Crystal record: PtPd5 (P-6m2)

PtPd5 was modelled from PtAg5 (P-6m2) by replacing Ag by Pd.

Structure relaxed by r2SCAN in our DFT code. Relaxed separately: PBEsol (our DFT code).

Computing times, on virtual CPUs of a shared AMD EPYC server
Method | k-points | One run
r2SCAN (our DFT code) | 14×14×3 | 67 s on 1 CPU
PBEsol (our DFT code) | 14×14×3 | 38 s on 1 CPU
SCAN (VASP) | 14×14×3 | not given
r2SCAN-L (VASP) | 14×14×3 | not given
HSE06 (our DFT code) | 11×11×3 | 65 s on 6 CPUs
HISS (our DFT code) | 11×11×3 | 53 s on 6 CPUs
One run is the wall time to compute the 6-atom cell from scratch, at fixed geometry with those k-points, plus any analysis of its bands, orbitals and charges, which differs between methods.

The plasma energy is the unscreened one, from the bands' slopes on the Fermi surface, which was sampled on a fine grid of its own, and not on the k-mesh. It is not the plasmon's energy, which is shifted by transitions between bands. Among metals that have been measured, Drude fits to optical data mostly come within 10% of such values for simple and noble metals. They are up to about 40% lower for transition metals and their compounds, and lower still for strongly correlated ones. The mean over directions is a root mean square. Spin-orbit coupling can matter with Pt: in tests on metals with 5d elements, it lowered the plasma energy by 5% typically and 17% at most. The resistivity is only the part that phonons cause in a perfect, ordered crystal, by the Boltzmann equation with harmonic phonons and no thermal expansion. In tests, half of 74 compounds measured 1.1 to 2 times r2SCAN's value, or 1.2 to 2.1 times PBEsol's, in part from their defects. A quarter measured more, carbides often several times as much, and a few about a third less than was computed. Spin-orbit coupling is left out, and can matter with Pt: in tests with Ta, W, Re, Ir and Pt, leaving it out put the resistivity 4 to 36% low. The mean over directions is the inverse of the mean conductivity, and is near a polycrystal's value.

data_PtPd5
_symmetry_space_group_name_H-M 'P-6m2'
_symmetry_Int_Tables_number 187
_cell_length_a 2.739
_cell_length_b 2.739
_cell_length_c 13.898
_cell_angle_alpha 90
_cell_angle_beta 90
_cell_angle_gamma 120
loop_
_atom_site_label
_atom_site_fract_x
_atom_site_fract_y
_atom_site_fract_z
Pd1 0 0 0.5
Pd2 0.6667 0.3333 0.3338
Pd3 0 0 0.1678
Pt1 0.6667 0.3333 0

Formation energy (eV/atom): r2SCAN gives 0.032, PBEsol gives 0.035
Volume per atom (Å³): r2SCAN gives 15.04, PBEsol gives 14.69
Resistivity from phonons at 300 K (mean over directions), in μΩ cm: r2SCAN gives 20.2, PBEsol gives 18.1
Drude plasma energy (mean over directions), in eV: r2SCAN gives 6.34, PBEsol gives 6.14

It has no band gap in r2SCAN, and the states at the Fermi level are mainly Pd d. It has none in HSE06 or HISS either.

At 0 K, r2SCAN finds no imaginary vibration in a supercell of 300 atoms. In r2SCAN it is unstable against its elements.